Relaxed structures: SiC

In SiC, every Si atom was replaced by Ge or Sn. Each began in the structure of SiC, and the atoms and the lattice relaxed within its symmetry.

SiC (P3m1), relaxed in r2SCAN+D3(BJ):
{"group": "P3m1", "cell": {"a": 3.069, "c": 35.129}, "sites": [["C", "1a", 0, 0, 0.0535], ["C", "1a", 0, 0, 0.1965], ["C", "1a", 0, 0, 0.4108], ["C", "1a", 0, 0, 0.6249], ["C", "1a", 0, 0, 0.7678], ["C", "1b", "1/3", "2/3", 0.1252], ["C", "1b", "1/3", "2/3", 0.3392], ["C", "1b", "1/3", "2/3", 0.4822], ["C", "1b", "1/3", "2/3", 0.6965], ["C", "1b", "1/3", "2/3", 0.9108], ["C", "1c", "2/3", "1/3", 0.2679], ["C", "1c", "2/3", "1/3", 0.5535], ["C", "1c", "2/3", "1/3", 0.8392], ["C", "1c", "2/3", "1/3", 0.9822], ["Si", "1a", 0, 0, 0.1429], ["Si", "1a", 0, 0, 0.3571], ["Si", "1a", 0, 0, 0.5713], ["Si", "1a", 0, 0, 0.7143], ["Si", "1a", 0, 0, 0], ["Si", "1b", "1/3", "2/3", 0.0714], ["Si", "1b", "1/3", "2/3", 0.2856], ["Si", "1b", "1/3", "2/3", 0.4286], ["Si", "1b", "1/3", "2/3", 0.6428], ["Si", "1b", "1/3", "2/3", 0.8571], ["Si", "1c", "2/3", "1/3", 0.2143], ["Si", "1c", "2/3", "1/3", 0.5], ["Si", "1c", "2/3", "1/3", 0.7856], ["Si", "1c", "2/3", "1/3", 0.9286]]}

GeC (P3m1), relaxed in HSE06:
{"group": "P3m1", "cell": {"a": 3.222, "c": 36.904}, "sites": [["C", "1a", 0, 0, 0.0535], ["C", "1a", 0, 0, 0.1965], ["C", "1a", 0, 0, 0.4109], ["C", "1a", 0, 0, 0.6249], ["C", "1a", 0, 0, 0.7678], ["C", "1b", "1/3", "2/3", 0.1252], ["C", "1b", "1/3", "2/3", 0.3392], ["C", "1b", "1/3", "2/3", 0.4821], ["C", "1b", "1/3", "2/3", 0.6965], ["C", "1b", "1/3", "2/3", 0.9108], ["C", "1c", "2/3", "1/3", 0.2678], ["C", "1c", "2/3", "1/3", 0.5535], ["C", "1c", "2/3", "1/3", 0.8391], ["C", "1c", "2/3", "1/3", 0.9821], ["Ge", "1a", 0, 0, 0], ["Ge", "1a", 0, 0, 0.143], ["Ge", "1a", 0, 0, 0.3571], ["Ge", "1a", 0, 0, 0.5714], ["Ge", "1a", 0, 0, 0.7143], ["Ge", "1b", "1/3", "2/3", 0.0715], ["Ge", "1b", "1/3", "2/3", 0.2856], ["Ge", "1b", "1/3", "2/3", 0.4286], ["Ge", "1b", "1/3", "2/3", 0.6428], ["Ge", "1b", "1/3", "2/3", 0.8571], ["Ge", "1c", "2/3", "1/3", 0.2143], ["Ge", "1c", "2/3", "1/3", 0.5], ["Ge", "1c", "2/3", "1/3", 0.7856], ["Ge", "1c", "2/3", "1/3", 0.9286]]}

GeC (P3m1), relaxed in r2SCAN+D3(BJ):
{"group": "P3m1", "cell": {"a": 3.217, "c": 36.858}, "sites": [["C", "1a", 0, 0, 0.0535], ["C", "1a", 0, 0, 0.1965], ["C", "1a", 0, 0, 0.4108], ["C", "1a", 0, 0, 0.6248], ["C", "1a", 0, 0, 0.7678], ["C", "1b", "1/3", "2/3", 0.1252], ["C", "1b", "1/3", "2/3", 0.3391], ["C", "1b", "1/3", "2/3", 0.4822], ["C", "1b", "1/3", "2/3", 0.6965], ["C", "1b", "1/3", "2/3", 0.9108], ["C", "1c", "2/3", "1/3", 0.2678], ["C", "1c", "2/3", "1/3", 0.5535], ["C", "1c", "2/3", "1/3", 0.8391], ["C", "1c", "2/3", "1/3", 0.9822], ["Ge", "1a", 0, 0, 0], ["Ge", "1a", 0, 0, 0.143], ["Ge", "1a", 0, 0, 0.3571], ["Ge", "1a", 0, 0, 0.5714], ["Ge", "1a", 0, 0, 0.7143], ["Ge", "1b", "1/3", "2/3", 0.0714], ["Ge", "1b", "1/3", "2/3", 0.2856], ["Ge", "1b", "1/3", "2/3", 0.4287], ["Ge", "1b", "1/3", "2/3", 0.6428], ["Ge", "1b", "1/3", "2/3", 0.8571], ["Ge", "1c", "2/3", "1/3", 0.2143], ["Ge", "1c", "2/3", "1/3", 0.5], ["Ge", "1c", "2/3", "1/3", 0.7856], ["Ge", "1c", "2/3", "1/3", 0.9287]]}

SnC (P3m1), relaxed in HSE06:
{"group": "P3m1", "cell": {"a": 3.555, "c": 40.646}, "sites": [["C", "1a", 0, 0, 0.0535], ["C", "1a", 0, 0, 0.1964], ["C", "1a", 0, 0, 0.4108], ["C", "1a", 0, 0, 0.625], ["C", "1a", 0, 0, 0.7679], ["C", "1b", "1/3", "2/3", 0.1251], ["C", "1b", "1/3", "2/3", 0.3393], ["C", "1b", "1/3", "2/3", 0.4821], ["C", "1b", "1/3", "2/3", 0.6965], ["C", "1b", "1/3", "2/3", 0.9108], ["C", "1c", "2/3", "1/3", 0.2679], ["C", "1c", "2/3", "1/3", 0.5536], ["C", "1c", "2/3", "1/3", 0.8393], ["C", "1c", "2/3", "1/3", 0.9821], ["Sn", "1a", 0, 0, 0.1428], ["Sn", "1a", 0, 0, 0.3571], ["Sn", "1a", 0, 0, 0.5714], ["Sn", "1a", 0, 0, 0.7143], ["Sn", "1a", 0, 0, 0], ["Sn", "1b", "1/3", "2/3", 0.0714], ["Sn", "1b", "1/3", "2/3", 0.2857], ["Sn", "1b", "1/3", "2/3", 0.4285], ["Sn", "1b", "1/3", "2/3", 0.6429], ["Sn", "1b", "1/3", "2/3", 0.8571], ["Sn", "1c", "2/3", "1/3", 0.2143], ["Sn", "1c", "2/3", "1/3", 0.5], ["Sn", "1c", "2/3", "1/3", 0.7857], ["Sn", "1c", "2/3", "1/3", 0.9285]]}

SnC (P3m1), relaxed in r2SCAN+D3(BJ):
{"group": "P3m1", "cell": {"a": 3.556, "c": 40.682}, "sites": [["C", "1a", 0, 0, 0.0535], ["C", "1a", 0, 0, 0.1964], ["C", "1a", 0, 0, 0.4108], ["C", "1a", 0, 0, 0.6249], ["C", "1a", 0, 0, 0.7679], ["C", "1b", "1/3", "2/3", 0.1251], ["C", "1b", "1/3", "2/3", 0.3392], ["C", "1b", "1/3", "2/3", 0.4821], ["C", "1b", "1/3", "2/3", 0.6965], ["C", "1b", "1/3", "2/3", 0.9108], ["C", "1c", "2/3", "1/3", 0.2679], ["C", "1c", "2/3", "1/3", 0.5536], ["C", "1c", "2/3", "1/3", 0.8392], ["C", "1c", "2/3", "1/3", 0.9821], ["Sn", "1a", 0, 0, 0.1429], ["Sn", "1a", 0, 0, 0.3571], ["Sn", "1a", 0, 0, 0.5714], ["Sn", "1a", 0, 0, 0.7143], ["Sn", "1a", 0, 0, 0], ["Sn", "1b", "1/3", "2/3", 0.0714], ["Sn", "1b", "1/3", "2/3", 0.2857], ["Sn", "1b", "1/3", "2/3", 0.4286], ["Sn", "1b", "1/3", "2/3", 0.6428], ["Sn", "1b", "1/3", "2/3", 0.8571], ["Sn", "1c", "2/3", "1/3", 0.2143], ["Sn", "1c", "2/3", "1/3", 0.5], ["Sn", "1c", "2/3", "1/3", 0.7857], ["Sn", "1c", "2/3", "1/3", 0.9286]]}

GeC (P3m1), held on the lattice of SiC, relaxed in HSE06:
{"group": "P3m1", "cell": {"a": 3.074, "c": 35.178}, "sites": [["C", "1a", 0, 0, 0.0535], ["C", "1a", 0, 0, 0.1965], ["C", "1a", 0, 0, 0.4108], ["C", "1a", 0, 0, 0.6248], ["C", "1a", 0, 0, 0.7678], ["C", "1b", "1/3", "2/3", 0.1251], ["C", "1b", "1/3", "2/3", 0.3392], ["C", "1b", "1/3", "2/3", 0.4822], ["C", "1b", "1/3", "2/3", 0.6965], ["C", "1b", "1/3", "2/3", 0.9108], ["C", "1c", "2/3", "1/3", 0.2678], ["C", "1c", "2/3", "1/3", 0.5535], ["C", "1c", "2/3", "1/3", 0.8392], ["C", "1c", "2/3", "1/3", 0.9822], ["Ge", "1a", 0, 0, 0.143], ["Ge", "1a", 0, 0, 0.3571], ["Ge", "1a", 0, 0, 0.5713], ["Ge", "1a", 0, 0, 0.7143], ["Ge", "1a", 0, 0, 0], ["Ge", "1b", "1/3", "2/3", 0.0714], ["Ge", "1b", "1/3", "2/3", 0.2857], ["Ge", "1b", "1/3", "2/3", 0.4286], ["Ge", "1b", "1/3", "2/3", 0.6428], ["Ge", "1b", "1/3", "2/3", 0.8571], ["Ge", "1c", "2/3", "1/3", 0.2143], ["Ge", "1c", "2/3", "1/3", 0.5], ["Ge", "1c", "2/3", "1/3", 0.7857], ["Ge", "1c", "2/3", "1/3", 0.9286]]}

GeC (P3m1), held on the lattice of SiC, relaxed in PBEsol:
{"group": "P3m1", "cell": {"a": 3.079, "c": 35.244}, "sites": [["C", "1a", 0, 0, 0.0535], ["C", "1a", 0, 0, 0.1965], ["C", "1a", 0, 0, 0.4108], ["C", "1a", 0, 0, 0.6248], ["C", "1a", 0, 0, 0.7678], ["C", "1b", "1/3", "2/3", 0.1251], ["C", "1b", "1/3", "2/3", 0.3392], ["C", "1b", "1/3", "2/3", 0.4822], ["C", "1b", "1/3", "2/3", 0.6965], ["C", "1b", "1/3", "2/3", 0.9108], ["C", "1c", "2/3", "1/3", 0.2678], ["C", "1c", "2/3", "1/3", 0.5535], ["C", "1c", "2/3", "1/3", 0.8391], ["C", "1c", "2/3", "1/3", 0.9822], ["Ge", "1a", 0, 0, 0.143], ["Ge", "1a", 0, 0, 0.3571], ["Ge", "1a", 0, 0, 0.5713], ["Ge", "1a", 0, 0, 0.7143], ["Ge", "1a", 0, 0, 0], ["Ge", "1b", "1/3", "2/3", 0.0714], ["Ge", "1b", "1/3", "2/3", 0.2857], ["Ge", "1b", "1/3", "2/3", 0.4287], ["Ge", "1b", "1/3", "2/3", 0.6428], ["Ge", "1b", "1/3", "2/3", 0.8571], ["Ge", "1c", "2/3", "1/3", 0.2143], ["Ge", "1c", "2/3", "1/3", 0.5], ["Ge", "1c", "2/3", "1/3", 0.7857], ["Ge", "1c", "2/3", "1/3", 0.9287]]}

GeC (P3m1), held on the lattice of SiC, relaxed in r2SCAN:
{"group": "P3m1", "cell": {"a": 3.079, "c": 35.244}, "sites": [["C", "1a", 0, 0, 0.0535], ["C", "1a", 0, 0, 0.1965], ["C", "1a", 0, 0, 0.4108], ["C", "1a", 0, 0, 0.6248], ["C", "1a", 0, 0, 0.7678], ["C", "1b", "1/3", "2/3", 0.1251], ["C", "1b", "1/3", "2/3", 0.3391], ["C", "1b", "1/3", "2/3", 0.4822], ["C", "1b", "1/3", "2/3", 0.6965], ["C", "1b", "1/3", "2/3", 0.9108], ["C", "1c", "2/3", "1/3", 0.2678], ["C", "1c", "2/3", "1/3", 0.5535], ["C", "1c", "2/3", "1/3", 0.8391], ["C", "1c", "2/3", "1/3", 0.9822], ["Ge", "1a", 0, 0, 0.143], ["Ge", "1a", 0, 0, 0.3571], ["Ge", "1a", 0, 0, 0.5713], ["Ge", "1a", 0, 0, 0.7143], ["Ge", "1a", 0, 0, 0], ["Ge", "1b", "1/3", "2/3", 0.0714], ["Ge", "1b", "1/3", "2/3", 0.2857], ["Ge", "1b", "1/3", "2/3", 0.4287], ["Ge", "1b", "1/3", "2/3", 0.6428], ["Ge", "1b", "1/3", "2/3", 0.8571], ["Ge", "1c", "2/3", "1/3", 0.2143], ["Ge", "1c", "2/3", "1/3", 0.5], ["Ge", "1c", "2/3", "1/3", 0.7857], ["Ge", "1c", "2/3", "1/3", 0.9287]]}

GeC (P3m1), held on the lattice of SiC, relaxed in r2SCAN+D3(BJ):
{"group": "P3m1", "cell": {"a": 3.069, "c": 35.129}, "sites": [["C", "1a", 0, 0, 0.0535], ["C", "1a", 0, 0, 0.1965], ["C", "1a", 0, 0, 0.4108], ["C", "1a", 0, 0, 0.6248], ["C", "1a", 0, 0, 0.7678], ["C", "1b", "1/3", "2/3", 0.1251], ["C", "1b", "1/3", "2/3", 0.3391], ["C", "1b", "1/3", "2/3", 0.4822], ["C", "1b", "1/3", "2/3", 0.6965], ["C", "1b", "1/3", "2/3", 0.9108], ["C", "1c", "2/3", "1/3", 0.2678], ["C", "1c", "2/3", "1/3", 0.5535], ["C", "1c", "2/3", "1/3", 0.8391], ["C", "1c", "2/3", "1/3", 0.9822], ["Ge", "1a", 0, 0, 0.143], ["Ge", "1a", 0, 0, 0.3571], ["Ge", "1a", 0, 0, 0.5713], ["Ge", "1a", 0, 0, 0.7143], ["Ge", "1a", 0, 0, 0], ["Ge", "1b", "1/3", "2/3", 0.0714], ["Ge", "1b", "1/3", "2/3", 0.2857], ["Ge", "1b", "1/3", "2/3", 0.4287], ["Ge", "1b", "1/3", "2/3", 0.6428], ["Ge", "1b", "1/3", "2/3", 0.8571], ["Ge", "1c", "2/3", "1/3", 0.2143], ["Ge", "1c", "2/3", "1/3", 0.5], ["Ge", "1c", "2/3", "1/3", 0.7857], ["Ge", "1c", "2/3", "1/3", 0.9287]]}
